Relaxed structures: PbCl2

Biaxial strain was applied to PbCl2 in the (010) plane. Positive strain is tensile. The atoms and the rest of the lattice relaxed, so that the only stress is the imposed one.

PbCl2 (Pnma), relaxed in PBE (CP2K):
{"group": "Pnma", "cell": {"a": 7.796, "b": 4.612, "c": 9.419}, "sites": [["Cl", "4c", 0.0104, 0.75, 0.6555], ["Cl", "4c", 0.1419, 0.75, 0.0833], ["Pb", "4c", 0.2353, 0.75, 0.4175]]}

PbCl2 (Pnma), +0.75% biaxial strain in the (010) plane, relaxed in r2SCAN (VASP):
{"group": "Pnma", "cell": {"a": 7.717, "b": 4.517, "c": 9.232}, "sites": [["Cl", "4c", 0.0165, 0.75, 0.6567], ["Cl", "4c", 0.1417, 0.75, 0.079], ["Pb", "4c", 0.2364, 0.75, 0.4108]]}

PbCl2 (Pnma), +0.75% biaxial strain in the (010) plane, relaxed in PBEsol (GPAW):
{"group": "Pnma", "cell": {"a": 7.587, "b": 4.445, "c": 9.12}, "sites": [["Cl", "4c", 0.0169, 0.75, 0.6577], ["Cl", "4c", 0.1413, 0.75, 0.0799], ["Pb", "4c", 0.2367, 0.75, 0.4075]]}

PbCl2 (Pnma), +0.75% biaxial strain in the (010) plane, relaxed in PBE (CP2K):
{"group": "Pnma", "cell": {"a": 7.854, "b": 4.584, "c": 9.49}, "sites": [["Cl", "4c", 0.0097, 0.75, 0.6541], ["Cl", "4c", 0.1417, 0.75, 0.0842], ["Pb", "4c", 0.2349, 0.75, 0.4194]]}

PbCl2 (Pnma), +1.5% biaxial strain in the (010) plane, relaxed in r2SCAN (VASP):
{"group": "Pnma", "cell": {"a": 7.774, "b": 4.487, "c": 9.301}, "sites": [["Cl", "4c", 0.016, 0.75, 0.6552], ["Cl", "4c", 0.1416, 0.75, 0.0801], ["Pb", "4c", 0.236, 0.75, 0.4125]]}

PbCl2 (Pnma), +1.5% biaxial strain in the (010) plane, relaxed in PBEsol (GPAW):
{"group": "Pnma", "cell": {"a": 7.643, "b": 4.415, "c": 9.188}, "sites": [["Cl", "4c", 0.0163, 0.75, 0.6561], ["Cl", "4c", 0.141, 0.75, 0.0813], ["Pb", "4c", 0.2364, 0.75, 0.409]]}

PbCl2 (Pnma), +1.5% biaxial strain in the (010) plane, relaxed in PBE (CP2K):
{"group": "Pnma", "cell": {"a": 7.912, "b": 4.558, "c": 9.56}, "sites": [["Cl", "4c", 0.0091, 0.75, 0.6528], ["Cl", "4c", 0.1416, 0.75, 0.0851], ["Pb", "4c", 0.2345, 0.75, 0.4214]]}

PbCl2 (Pnma), +2.25% biaxial strain in the (010) plane, relaxed in r2SCAN (VASP):
{"group": "Pnma", "cell": {"a": 7.832, "b": 4.459, "c": 9.37}, "sites": [["Cl", "4c", 0.0156, 0.75, 0.6539], ["Cl", "4c", 0.1415, 0.75, 0.0811], ["Pb", "4c", 0.2354, 0.75, 0.4143]]}

PbCl2 (Pnma), +2.25% biaxial strain in the (010) plane, relaxed in PBEsol (GPAW):
{"group": "Pnma", "cell": {"a": 7.7, "b": 4.386, "c": 9.256}, "sites": [["Cl", "4c", 0.0157, 0.75, 0.6545], ["Cl", "4c", 0.1407, 0.75, 0.0826], ["Pb", "4c", 0.236, 0.75, 0.4109]]}

PbCl2 (Pnma), +2.25% biaxial strain in the (010) plane, relaxed in PBE (CP2K):
{"group": "Pnma", "cell": {"a": 7.971, "b": 4.534, "c": 9.631}, "sites": [["Cl", "4c", 0.0086, 0.75, 0.6515], ["Cl", "4c", 0.1416, 0.75, 0.0858], ["Pb", "4c", 0.2339, 0.75, 0.4236]]}

PbCl2 (Pnma), +2.25% biaxial strain in the (010) plane, other dimensions held, relaxed in r2SCAN (VASP):
{"group": "Pnma", "cell": {"a": 7.832, "b": 4.549, "c": 9.37}, "sites": [["Cl", "4c", 0.0129, 0.75, 0.6534], ["Cl", "4c", 0.142, 0.75, 0.0809], ["Pb", "4c", 0.2349, 0.75, 0.4182]]}

PbCl2 (Pnma), +2.25% biaxial strain in the (010) plane, other dimensions held, relaxed in PBEsol (GPAW):
{"group": "Pnma", "cell": {"a": 7.7, "b": 4.477, "c": 9.256}, "sites": [["Cl", "4c", 0.0122, 0.75, 0.6538], ["Cl", "4c", 0.1413, 0.75, 0.0828], ["Pb", "4c", 0.2353, 0.75, 0.4148]]}

PbCl2 (Pnma), +2.25% biaxial strain in the (010) plane, other dimensions held, relaxed in PBE (CP2K):
{"group": "Pnma", "cell": {"a": 7.971, "b": 4.612, "c": 9.631}, "sites": [["Cl", "4c", 0.0059, 0.75, 0.651], ["Cl", "4c", 0.1419, 0.75, 0.0856], ["Pb", "4c", 0.2337, 0.75, 0.4264]]}
